Trigonal K2TlV3F12 from first principles

The starting structure is that of Cs2LiCr3F12 (R-3m), with Cr replaced by V, Li replaced by Tl, and Cs replaced by K.

Method
VASP relaxed the atoms and the lattice in PBE+U, with PBE PAW potentials (F, K_sv, V_pv, Tl_d), a 520 eV cutoff, Gaussian smearing of 0.05 eV, U = 3.25 eV on V d and 4×4×4 k-points along the computed cell's own vectors. r2SCAN was run once at that geometry, with no U, from the same starting spins. The spins are collinear and spin–orbit coupling is left out, so no moment has an orbital part. An atom's moment is the part within a sphere round it, so the atoms' moments needn't add up to the cell's. In a test, such moments on V to Ni lay typically 0.2 to 0.4 μB from measured ordered moments. In a test, a search of spin orders like the one below ended with antiparallel spins for three in four known antiferromagnets, and with parallel ones for seven in eight ferromagnets.

Computing times, on virtual CPUs of a shared server
Method | k-points | Work | Runs | Total CPU time
PBE+U (VASP) | 4×4×4 | 1 cell of 18 atoms, relaxed | 3 | 1.9 h
r2SCAN (VASP) | 4×4×4 | 1 cell of 18 atoms, fixed geometry | 1 | 74 min
A total includes any relaxation, mostly from another method's geometry, and further runs for band edges, spin states, other properties or references, whose cells and meshes can differ.

The PBE+U formation energy is against the pure elements, each relaxed by the same method but with no U on V. It includes the fitted corrections of Wang et al. (2021) that the Materials Project uses: −0.462 eV for each F and −1.700 eV for each V. In a test on known compounds, such values lay typically 0.05 eV per atom from measured enthalpies, and over 0.18 in one case of ten. It doesn't show whether the crystal is stable against other compounds.

Structure
The crystal is trigonal, R-3m (No. 166, hexagonal axes), with a = 7.639 Å, c = 18.455 Å. These and the sites are of the conventional cell, and the computed one has 18 atoms.

Element | Site | Position | Spin moment in PBE+U (μB) | Spin moment in r2SCAN (μB)
F | 18h | 0.1276, 0.2553, 0.1512 | 0.00 | 0.00
F | 18h | 0.3852, 0.1926, 0.0643 | 0.00 | 0.00
K | 6c | 0, 0, 0.3695 | 0.00 | 0.00
V | 9d | 0, 1/2, 1/2 | 1.90 | 1.89
Tl | 3a | 0, 0, 0 | 0.00 | 0.00

Results
Net spin moment of the 18-atom cell: PBE+U gives 6.00 μB, r2SCAN gives 6.00 μB
Formation energy: PBE+U gives −3.099 eV/atom
Volume: PBE+U gives 17.27 Å³ per atom

In PBE+U the state given has parallel spins, and a gap at the computed k-points. Its spins started with sizes of 3 μB on V. The crystal was first relaxed from a start with parallel spins, and one other pattern of signs was then tried at that geometry. The first state is the one given. The other had antiparallel spins that don't cancel, with a net moment of 2.00 μB for this cell, and lay 3 meV per atom of V above it. So small a difference leaves the true order open. The relaxation kept the symmetry of the atoms and their starting spins. Any distortions of under 0.02 Å were then averaged out.